Hexagonal B6N5As from first principles

B6N5As was modelled from B6N5P (P-62m; itself made from BN by substitution) by replacing P by As.

How was it computed?
We optimised the atoms and lattice with plane-wave rev-vdW-DF2 in Quantum ESPRESSO, keeping the symmetry. We then ran the hybrid HSE06@PBE (GPAW), r2SCAN+rVV10 (VASP) and LDA (GPAW) on the result.

Computing times, on virtual CPUs of a shared server
Method | k-points | One run
rev-vdW-DF2 (Quantum ESPRESSO) | 7×7×4 | not given
LDA (GPAW) | 7×7×4 | 76 s on 2 CPUs
r2SCAN+rVV10 (VASP) | 7×7×4 | not given
HSE06@PBE (GPAW) | 4×4×2 | 1.8 min on 2 CPUs
One run is the wall time to compute the 12-atom cell from scratch, at fixed geometry with those k-points, plus any analysis of its bands, orbitals and charges, which differs between methods.

A machine-learned potential finds that this structure, once disturbed, distorts and gains at least 201 meV per atom.

Where are the atoms?
data_B6N5As
_symmetry_space_group_name_H-M 'P-62m'
_symmetry_Int_Tables_number 189
_cell_length_a 4.619
_cell_length_b 4.619
_cell_length_c 6.716
_cell_angle_alpha 90
_cell_angle_beta 90
_cell_angle_gamma 120
loop_
_atom_site_label
_atom_site_fract_x
_atom_site_fract_y
_atom_site_fract_z
B1 0 0.6666 0
B2 0 0.6075 0.5
N1 0 0.3342 0
N2 0.3333 0.6667 0.5
As1 0 0 0.5

What does the calculation predict?
Property | Method and value
Band gap (eV) | rev-vdW-DF2 gives 0.91, HSE06@PBE gives 1.56, r2SCAN+rVV10 gives 1.22, LDA gives 0.71
Formation energy (eV/atom) | rev-vdW-DF2 gives −0.743
Volume per atom (Å³) | rev-vdW-DF2 gives 10.34

In rev-vdW-DF2 the gap is direct; the valence edge is mainly As p and N p; the conduction edge is mainly B p. In VASP, rev-vdW-DF2 gives a band gap of 0.77 eV.